Computed properties of NaLi2BiCl6 (R3)

NaLi2BiCl6 was built from NaLi2BiBr6 (R3) by replacing Br by Cl.

We optimised the atoms and lattice with plane-wave HSE06 in our DFT code, keeping the symmetry. For comparison we relaxed it with r2SCAN (our DFT code) and the machine-learned potential PET-OMat-S.

Computing times, on virtual CPUs of a shared AMD EPYC server
Method | k-points | One run
HSE06 (our DFT code) | 5×5×5 | 91 s on 4 CPUs
r2SCAN (our DFT code) | 5×5×5 | 50 s on 1 CPU
rSCAN (GPAW) | 5×5×5 | not given
TASK (VASP) | 5×5×5 | not given
DD-RSH-CAM (our DFT code) | 3×3×3 | 90 s on 1 CPU
PET-OMat-S | n/a | under 1 s on 1 CPU
One run is the wall time to compute the 10-atom cell from scratch, at fixed geometry with those k-points, plus any analysis of its bands, orbitals and charges, which differs between methods. One run of DD-RSH-CAM (our DFT code) leaves out the run for its permittivity.

Spin-orbit coupling is left out of the properties listed below, though the crystal holds Bi.

data_NaLi2BiCl6
_symmetry_space_group_name_H-M 'R3'
_symmetry_Int_Tables_number 146
_cell_length_a 6.751
_cell_length_b 6.751
_cell_length_c 18.311
_cell_angle_alpha 90
_cell_angle_beta 90
_cell_angle_gamma 120
loop_
_atom_site_label
_atom_site_fract_x
_atom_site_fract_y
_atom_site_fract_z
Li1 0 0 0.1947
Li2 0 0 0.718
Na1 0 0 0.9987
Cl1 0.3219 0.0259 0.106
Cl2 0.2936 0.344 0.2689
Bi1 0 0 0.5102

Na has 6 Cl at 2.80 to 2.87 Å; Li has 6 Cl at 2.43 to 2.95 Å; Bi has 6 Cl at 2.66 to 2.78 Å.

Property | HSE06 | r2SCAN | PET-OMat-S
Band gap (eV) | 4.93 | 4.24 | n/a
Formation energy (eV/atom) | −1.578 | −1.711 | −1.654
Volume per atom (Å³) | 24.09 | 23.58 | 24.49
Bulk modulus (GPa) | n/a | n/a | 18
Harmonic-mean electron mass (m_e) | n/a | 1.123 | n/a
Harmonic-mean hole mass (m_e) | n/a | 2.36 | n/a

In HSE06 the gap is indirect. TASK in the program VASP disagrees on the harmonic-mean electron mass, giving 1.917 m_e. The hybrid DD-RSH-CAM in our DFT code disagrees on the band gap, giving 6.36 eV.

At 0 K, HSE06 finds no imaginary vibration at the zone centre.